Relaxed structures: MgBi2O6

In MgBi2O6, every Bi atom was replaced by As or Sb. Each began in the structure of MgBi2O6, and the atoms and the lattice relaxed within its symmetry.

MgBi2O6 (P-421m), relaxed in SCAN (VASP):
{"group": "P-42_1m", "cell": {"a": 4.894, "c": 9.813}, "sites": [["Bi", "2c", 0, 0.5, 0.0891], ["Bi", "2c", 0, 0.5, 0.7259], ["Mg", "2c", 0, 0.5, 0.4197], ["O", "4e", 0.1895, 0.6895, 0.9165], ["O", "4e", 0.1932, 0.6932, 0.2486], ["O", "4e", 0.2029, 0.7029, 0.5793]]}

MgAs2O6 (P-421m), relaxed in r2SCAN (VASP):
{"group": "P-42_1m", "cell": {"a": 4.462, "c": 8.805}, "sites": [["As", "2c", 0, 0.5, 0.0863], ["As", "2c", 0, 0.5, 0.7452], ["Mg", "2c", 0, 0.5, 0.4215], ["O", "4e", 0.188, 0.688, 0.9236], ["O", "4e", 0.1925, 0.6925, 0.61], ["O", "4e", 0.1972, 0.6972, 0.2271]]}

MgAs2O6 (P-421m), relaxed in SCAN (VASP):
{"group": "P-42_1m", "cell": {"a": 4.458, "c": 8.808}, "sites": [["As", "2c", 0, 0.5, 0.0864], ["As", "2c", 0, 0.5, 0.7447], ["Mg", "2c", 0, 0.5, 0.4215], ["O", "4e", 0.1883, 0.6883, 0.9233], ["O", "4e", 0.1926, 0.6926, 0.6093], ["O", "4e", 0.1973, 0.6973, 0.2277]]}

MgSb2O6 (P-421m), relaxed in PBEsol (VASP):
{"group": "P-42_1m", "cell": {"a": 4.707, "c": 9.474}, "sites": [["Mg", "2c", 0, 0.5, 0.424], ["O", "4e", 0.1908, 0.6908, 0.9205], ["O", "4e", 0.1985, 0.6985, 0.2363], ["O", "4e", 0.2004, 0.7004, 0.5946], ["Sb", "2c", 0, 0.5, 0.0876], ["Sb", "2c", 0, 0.5, 0.7358]]}

MgSb2O6 (P-421m), relaxed in SCAN (VASP):
{"group": "P-42_1m", "cell": {"a": 4.68, "c": 9.42}, "sites": [["Mg", "2c", 0, 0.5, 0.4243], ["O", "4e", 0.1912, 0.6912, 0.9209], ["O", "4e", 0.1994, 0.6994, 0.2349], ["O", "4e", 0.2009, 0.7009, 0.5952], ["Sb", "2c", 0, 0.5, 0.0875], ["Sb", "2c", 0, 0.5, 0.7357]]}

MgSb2O6 (P-421m), held on the lattice of MgBi2O6, relaxed in r2SCAN (VASP):
{"group": "P-42_1m", "cell": {"a": 4.901, "c": 9.82}, "sites": [["Mg", "2c", 0, 0.5, 0.4256], ["O", "4e", 0.188, 0.688, 0.9227], ["O", "4e", 0.1936, 0.6936, 0.6038], ["O", "4e", 0.1983, 0.6983, 0.228], ["Sb", "2c", 0, 0.5, 0.086], ["Sb", "2c", 0, 0.5, 0.7432]]}

MgSb2O6 (P-421m), held on the lattice of MgBi2O6, relaxed in PBEsol (VASP):
{"group": "P-42_1m", "cell": {"a": 4.911, "c": 9.846}, "sites": [["Mg", "2c", 0, 0.5, 0.4247], ["O", "4e", 0.1881, 0.6881, 0.9221], ["O", "4e", 0.1936, 0.6936, 0.602], ["O", "4e", 0.1974, 0.6974, 0.2306], ["Sb", "2c", 0, 0.5, 0.0864], ["Sb", "2c", 0, 0.5, 0.7425]]}

MgSb2O6 (P-421m), held on the lattice of MgBi2O6, relaxed in SCAN (VASP):
{"group": "P-42_1m", "cell": {"a": 4.894, "c": 9.813}, "sites": [["Mg", "2c", 0, 0.5, 0.4255], ["O", "4e", 0.1879, 0.6879, 0.9227], ["O", "4e", 0.1937, 0.6937, 0.6034], ["O", "4e", 0.1981, 0.6981, 0.2284], ["Sb", "2c", 0, 0.5, 0.086], ["Sb", "2c", 0, 0.5, 0.7429]]}
